Crystal record: Zr8Sn3Ge (I4mm)

This crystal was built from Zr2Ge (P4/nmm) by replacing 75% of the Ge by Sn in an ordered pattern.

Method
The geometry is from r2SCAN (500 eV cutoff) under symmetry constraints. Values from the hybrid HSE06, PBEsol and the machine-learned potential PET-OMat-S follow a separate relaxation.

Computing times, on virtual CPUs of a shared Intel Xeon server
Method | k-points | One run
r2SCAN | 6×6×6 | 2.8 min on 1 CPU
PBEsol | 6×6×6 | 2 min on 1 CPU
HSE06 | 6×6×6 | 93 s on 12 CPUs
HSE12s | 6×6×6 | 2.1 min on 12 CPUs
PET-OMat-S | n/a | under 1 s on 1 CPU
One run is the wall time to compute the 12-atom cell from scratch, at fixed geometry with those k-points, plus any analysis of its bands, orbitals and charges, which differs between methods.

HSE06 tends to make a metal's bands too wide and its moments too large, so a GGA is often nearer to measurement. The density of states is a broadened average over interpolated bands, and can be 20% or more from the value at the Fermi level itself.

Properties
Method | Formation energy (eV/atom) | Volume per atom (Å³) | Bulk modulus (GPa) | Density of states within 0.4 eV of E_F (states/eV per atom)
r2SCAN | −0.566 | 22.31 | n/a | 0.75
HSE06 | −0.570 | 22.12 | n/a | 0.63
PBEsol | −0.571 | 21.57 | 112 | 0.78
PET-OMat-S | −0.499 | 22.37 | 101 | n/a

It has no band gap in r2SCAN, and the states at the Fermi level are mainly Zr d. It has none in HSE06 or HSE12s either.

Stability
At 0 K, r2SCAN finds no imaginary vibration at the zone centre. Its r2SCAN energy of mixing from Zr2Ge and Zr2Sn in the P4/nmm structure is +16 meV/atom.

Structure
The crystal is tetragonal (I4mm). Its primitive cell in fractional coordinates:
a, b, c = 5.791, 5.791, 8.973 Å; α, β, γ = 108.83°, 108.83°, 90°
Sn 0.1119 0.1119 0.7237
Sn 0.6119 0.6119 0.7237
Sn 0.3895 0.8895 0.2789
Ge 0.8864 0.3864 0.2727
Zr 0.0003 0.005 0.0053
Zr 0.505 0.5003 0.0053
Zr 0.0003 0.5003 0.0053
Zr 0.505 0.005 0.0053
Zr 0.9267 0.9267 0.3534
Zr 0.4267 0.4267 0.3534
Zr 0.5722 0.0722 0.6444
Zr 0.0642 0.5642 0.6285